Crystal record: CeIn2 (Cmmm)

The starting structure is a calculated one from the Open Quantum Materials Database.

PBEsol: plane-wave DFT (our DFT code), gave the structure
HSE06: hybrid DFT (our DFT code), relaxed for itself
r2SCAN+SOC: meta-GGA DFT (VASP), at the PBEsol geometry

Computing times, on virtual CPUs of a shared AMD EPYC server
Method | k-points | One run
PBEsol (our DFT code) | 10×7×4 | 1.8 min on 1 CPU
r2SCAN+SOC (VASP) | 10×7×4 | not given
r2SCAN (VASP) | 10×7×4 | not given
HSE06 (our DFT code) | 8×6×3 | 3.4 min on 16 CPUs
One run is the wall time to compute the 6-atom cell from scratch, at fixed geometry with those k-points, plus any analysis of its bands, orbitals and charges, which differs between methods.

To within 0.02 Å, the relaxed crystal has the higher symmetry P6/mmm. In a test of crystals so near a higher symmetry, about one in twenty had stopped over 1 meV per atom short of its minimum. HSE06 tends to make a metal's bands too wide and its moments too large, so a GGA is often nearer to measurement. The density of states is a broadened average over interpolated bands, and can be 20% or more from the value at the Fermi level itself. Bulk CeIn2 was computed with one antiparallel order, which can lower its symmetry. At its relaxed geometry under PBEsol, the parallel order ends about 15 meV per magnetic atom higher, and no other order was tried.

The crystal is orthorhombic (Cmmm). Its 6-atom cell in extended XYZ format, in Å:
6
Lattice="0 3.5506 0 -4.9734 0 0 0 0 8.6221" pbc="T T T"
In -2.487 0 1.437
In 0 0 2.874
In 0 0 5.748
In -2.487 0 7.185
Ce 0 1.775 0
Ce -2.487 1.775 4.311

Property | Method and value
Formation energy (eV/atom) | PBEsol gives −0.375, HSE06 gives −0.818
Volume per atom (Å³) | PBEsol gives 25.38, HSE06 gives 27.27
Bulk modulus (GPa) | PBEsol gives 62
Density of states within 0.4 eV of E_F (states/eV per atom) | PBEsol gives 2.77, HSE06 gives 0.43, r2SCAN+SOC gives 1.29

It has no band gap in PBEsol, and the states at the Fermi level are mainly Ce f. It has none in HSE06 either. In GPAW, PBEsol gives a density of states within 0.4 eV of E_F of 3.30 states/eV per atom. Local-orbital PBEsol in the program CP2K has no result, as it didn't converge within the allowed steps. r2SCAN in our DFT code has no result, as it didn't converge within the allowed steps.

At 0 K, PBEsol finds no imaginary vibration at the zone centre, though the machine-learned potential SevenNet-l3i5 finds it unstable, with imaginary vibration in a supercell of 48 atoms (down to 69i cm⁻¹).